Relaxed structures: Np2Pd2In

Films of Np2Pd2In with (100) faces were cut to different thicknesses. Each has the bulk's composition, and bare surfaces. The in-plane lattice was held at the bulk's, and all atoms relaxed.

Np2Pd2In (P4/mbm), spin-polarized, not the ground state, relaxed in PBEsol (our DFT code):
{"group": "P4/mbm", "cell": {"a": 7.502, "c": 3.776}, "sites": [["In", "2b", 0, 0, 0.5], ["Np", "4g", 0.1704, 0.6704, 0], ["Pd", "4h", 0.1319, 0.3681, 0.5]]}

Np2Pd2In (P4/mbm), spin-polarized, not the ground state, relaxed in LDA (our DFT code):
{"group": "P4/mbm", "cell": {"a": 7.382, "c": 3.772}, "sites": [["In", "2b", 0, 0, 0.5], ["Np", "4g", 0.1683, 0.6683, 0], ["Pd", "4h", 0.1337, 0.3663, 0.5]]}

Np2Pd2In (P4/mbm), spin-polarized, not the ground state, relaxed in r2SCAN (VASP):
{"group": "P4/mbm", "cell": {"a": 7.761, "c": 3.821}, "sites": [["In", "2b", 0, 0, 0.5], ["Np", "4g", 0.1788, 0.6788, 0], ["Pd", "4h", 0.1263, 0.3737, 0.5]]}

The (100) surface of Np2Pd2In (P4/mbm), 3.8 Å film, spin-polarized, not the ground state, relaxed in PBEsol (our DFT code):
5
Lattice="7.5018 0 0 0 3.7757 0 0 0 15.559" pbc="T T F"
Np 4.822 0 6.642
Pd 2.558 1.888 6.861
In 0 1.888 7.78
Pd 4.944 1.888 8.698
Np 2.68 0 8.917

The (100) surface of Np2Pd2In (P4/mbm), 3.8 Å film, spin-polarized, not the ground state, relaxed in LDA (our DFT code):
5
Lattice="7.3824 0 0 0 3.7718 0 0 0 15.559" pbc="T T F"
Pd 2.498 1.886 6.679
Np 4.744 0 6.856
In 0 1.886 7.78
Np 2.639 0 8.703
Pd 4.885 1.886 8.88

The (100) surface of Np2Pd2In (P4/mbm), 3.8 Å film, spin-polarized, not the ground state, relaxed in r2SCAN (VASP):
5
Lattice="7.762 0 0 0 3.8188 0 0 0 15.559" pbc="T T F"
Np 4.969 0 6.395
Pd 2.627 1.909 7.142
In 0 1.909 7.78
Pd 5.135 1.909 8.417
Np 2.793 0 9.164

The (100) surface of Np2Pd2In (P4/mbm), 7.5 Å film, spin-polarized, not the ground state, relaxed in PBEsol (our DFT code):
10
Lattice="7.5018 0 0 0 3.7757 0 0 0 19.3103" pbc="T T F"
Np 4.932 0 6.644
Pd 2.732 1.888 6.883
In 0.032 1.888 7.733
Pd 4.801 1.888 8.777
Np 2.507 0 9.046
Np 6.257 0 10.264
Pd 1.05 1.888 10.534
In 3.783 1.888 11.577
Pd 6.483 1.888 12.427
Np 1.182 0 12.666

The (100) surface of Np2Pd2In (P4/mbm), 7.5 Å film, spin-polarized, not the ground state, relaxed in LDA (our DFT code):
10
Lattice="7.3824 0 0 0 3.7718 0 0 0 19.3103" pbc="T T F"
Np 4.83 0 6.768
Pd 2.681 1.886 6.927
In 0.025 1.886 7.721
Pd 4.739 1.886 8.867
Np 2.49 0 9.033
Np 6.181 0 10.277
Pd 1.048 1.886 10.443
In 3.716 1.886 11.589
Pd 6.372 1.886 12.383
Np 1.139 0 12.542
